Relaxed structures: K2ReCl3Br3

Shear strain was applied to K2ReCl3Br3 between [0001] and [1-100]. The strain is the decrease of the right angle between them, in hundredths of a radian. Indices refer to the conventional cell of the ordered crystal (R3m). On the cubic axes of the simpler crystal in which Cl and Br aren't told apart, [0001] is of the type <111> and [1-100] is of the type <211>. Only the atoms relaxed in the strained cells.

K2ReCl3Br3 (R3m), +1.5% shear strain between [0001] and [1-100], spin-polarized, relaxed in PBE (GPAW):
{"group": "Cm", "cell": {"a": 12.667, "b": 7.35, "c": 7.245, "beta": 124.57}, "sites": [["Br", "2a", 0.2601, 0.5, 0.7577], ["Br", "4b", 0.0012, 0.2426, 0.2432], ["Cl", "2a", 0.2305, 0, 0.2255], ["Cl", "4b", 0.0024, 0.2292, 0.7665], ["K", "2a", 0.2487, 0, 0.7512], ["K", "2a", 0.2507, 0.5, 0.249], ["Re", "2a", 0.0028, 0, 0.9973]]}

K2ReCl3Br3 (R3m), +3% shear strain between [0001] and [1-100], spin-polarized, relaxed in PBE (GPAW):
{"group": "Cm", "cell": {"a": 12.727, "b": 7.35, "c": 7.193, "beta": 124.39}, "sites": [["Br", "2a", 0.2616, 0.5, 0.7582], ["Br", "4b", 0.0013, 0.2428, 0.2447], ["Cl", "2a", 0.2291, 0, 0.2252], ["Cl", "4b", 0.0023, 0.2294, 0.7651], ["K", "2a", 0.2488, 0, 0.7511], ["K", "2a", 0.2504, 0.5, 0.2484], ["Re", "2a", 0.0028, 0, 0.9975]]}

K2ReCl3Br3 (R3m), +4.5% shear strain between [0001] and [1-100], spin-polarized, relaxed in PBE (GPAW):
{"group": "Cm", "cell": {"a": 12.734, "b": 7.35, "c": 7.141, "beta": 123.85}, "sites": [["Br", "2a", 0.2633, 0.5, 0.7705], ["Br", "4b", 0.0003, 0.2432, 0.755], ["Cl", "2a", 0.2281, 0, 0.2277], ["Cl", "4b", 0.0039, 0.2295, 0.2418], ["K", "2a", 0.2477, 0, 0.7464], ["K", "2a", 0.2492, 0.5, 0.2535], ["Re", "2a", 0.0033, 0, 0.0083]]}
